Relaxed structures: Cu3Bi2

Sheets with different numbers of (0001) layers were taken from layered Cu3Bi2, stacked as in the bulk. Each sheet stands free in vacuum, and its atoms and in-plane lattice relaxed.

Cu3Bi2 (P-3m1), relaxed in PBE+D3(BJ) (VASP):
{"group": "P-3m1", "cell": {"a": 4.108, "c": 6.749}, "sites": [["Bi", "2d", "1/3", "2/3", 0.6901], ["Cu", "1a", 0, 0, 0], ["Cu", "2d", "1/3", "2/3", 0.1016]]}

A sheet of Cu3Bi2 (P-3m1), 1 layer, relaxed in PBE+D3(BJ) (VASP):
5
Lattice="3.9984 0 0 -1.9992 3.4627 0 0 0 17.3373" pbc="T T F"
Bi 1.999 1.154 6.493
Cu 0 2.308 7.983
Cu 0 0 8.669
Cu 1.999 1.154 9.355
Bi 0 2.308 10.844

A sheet of Cu3Bi2 (P-3m1), 2 layers, relaxed in PBE+D3(BJ) (VASP):
10
Lattice="4.0185 0 0 -2.0092 3.4801 0 0 0 24.9857" pbc="T T F"
Bi 2.009 1.16 6.718
Cu 0 2.32 8.175
Cu 0 0 8.929
Cu 2.009 1.16 9.54
Bi 0 2.32 11.039
Bi 2.009 1.16 13.947
Cu 0 2.32 15.446
Cu 0 0 16.057
Cu 2.009 1.16 16.811
Bi 0 2.32 18.268

A sheet of Cu3Bi2 (P-3m1), 3 layers, relaxed in PBE+D3(BJ) (VASP):
15
Lattice="4.0157 0 0 -2.0078 3.4777 0 0 0 32.6342" pbc="T T F"
Bi 2.008 1.159 6.885
Cu 0 2.318 8.348
Cu 0 0 9.08
Cu 2.008 1.159 9.715
Bi 0 2.318 11.209
Bi 2.008 1.159 14.151
Cu 0 2.318 15.624
Cu 0 0 16.317
Cu 2.008 1.159 17.01
Bi 0 2.318 18.484
Bi 2.008 1.159 21.425
Cu 0 2.318 22.919
Cu 0 0 23.554
Cu 2.008 1.159 24.286
Bi 0 2.318 25.749
